Relaxed structures: Ca4Zn2SbAsBi2

In Ca4Zn2SbAsBi2, every Zn atom was replaced by Mg, Cu or Cd. Each began in the structure of Ca4Zn2SbAsBi2, and the atoms and the lattice relaxed within its symmetry.

Ca4Mg2SbAsBi2 (Cm), relaxed in PBEsol:
{"group": "Cm", "cell": {"a": 17.376, "b": 4.592, "c": 7.079, "beta": 90.22}, "sites": [["As", "2a", 0.44, 0, 0.2314], ["Bi", "2a", 0.1811, 0, 0.2267], ["Bi", "2a", 0.3205, 0.5, 0.7329], ["Ca", "2a", 0.0176, 0, 0.0183], ["Ca", "2a", 0.1927, 0, 0.72], ["Ca", "2a", 0.3103, 0.5, 0.2214], ["Ca", "2a", 0.4776, 0.5, 0.5085], ["Mg", "2a", 0.0964, 0.5, 0.3355], ["Mg", "2a", 0.4004, 0, 0.8608], ["Sb", "2a", 0.0634, 0.5, 0.7343]]}

Ca4Cu2SbAsBi2 (Cm), relaxed in PBEsol:
{"group": "Cm", "cell": {"a": 17.003, "b": 4.364, "c": 6.962, "beta": 91.45}, "sites": [["As", "2a", 0.0634, 0.5, 0.2168], ["Bi", "2a", 0.1654, 0, 0.7593], ["Bi", "2a", 0.334, 0.5, 0.2554], ["Ca", "2a", 0.0191, 0, 0.4913], ["Ca", "2a", 0.1925, 0, 0.2276], ["Ca", "2a", 0.299, 0.5, 0.7345], ["Ca", "2a", 0.486, 0.5, 0.0064], ["Cu", "2a", 0.0834, 0.5, 0.8636], ["Cu", "2a", 0.4243, 0, 0.3248], ["Sb", "2a", 0.4328, 0, 0.7101]]}

Ca4Cd2SbAsBi2 (Cm), relaxed in PBEsol:
{"group": "Cm", "cell": {"a": 17.461, "b": 4.554, "c": 7.085, "beta": 90.3}, "sites": [["As", "2a", 0.4376, 0, 0.2385], ["Bi", "2a", 0.1821, 0, 0.2173], ["Bi", "2a", 0.319, 0.5, 0.7206], ["Ca", "2a", 0.0173, 0, 0.0243], ["Ca", "2a", 0.1917, 0, 0.7166], ["Ca", "2a", 0.3122, 0.5, 0.2156], ["Ca", "2a", 0.4779, 0.5, 0.5123], ["Cd", "2a", 0.096, 0.5, 0.3426], ["Cd", "2a", 0.4014, 0, 0.8606], ["Sb", "2a", 0.0647, 0.5, 0.7414]]}

Ca4Cd2SbAsBi2 (Cm), held on the lattice of Ca4Zn2SbAsBi2, relaxed in r2SCAN:
{"group": "Cm", "cell": {"a": 17.223, "b": 4.499, "c": 7.114, "beta": 90.18}, "sites": [["As", "2a", 0.437, 0, 0.2378], ["Bi", "2a", 0.1831, 0, 0.2166], ["Bi", "2a", 0.3183, 0.5, 0.7209], ["Ca", "2a", 0.0181, 0, 0.0245], ["Ca", "2a", 0.1921, 0, 0.7156], ["Ca", "2a", 0.312, 0.5, 0.2166], ["Ca", "2a", 0.4771, 0.5, 0.5115], ["Cd", "2a", 0.0968, 0.5, 0.3442], ["Cd", "2a", 0.4007, 0, 0.862], ["Sb", "2a", 0.0647, 0.5, 0.7402]]}

Ca4Cd2SbAsBi2 (Cm), held on the lattice of Ca4Zn2SbAsBi2, relaxed in PBEsol:
{"group": "Cm", "cell": {"a": 17.015, "b": 4.479, "c": 6.984, "beta": 90.17}, "sites": [["As", "2a", 0.4364, 0, 0.2426], ["Bi", "2a", 0.184, 0, 0.2116], ["Bi", "2a", 0.3171, 0.5, 0.7185], ["Ca", "2a", 0.0167, 0, 0.0259], ["Ca", "2a", 0.1916, 0, 0.711], ["Ca", "2a", 0.3126, 0.5, 0.2168], ["Ca", "2a", 0.4785, 0.5, 0.5135], ["Cd", "2a", 0.0971, 0.5, 0.3432], ["Cd", "2a", 0.4003, 0, 0.8616], ["Sb", "2a", 0.0657, 0.5, 0.7451]]}
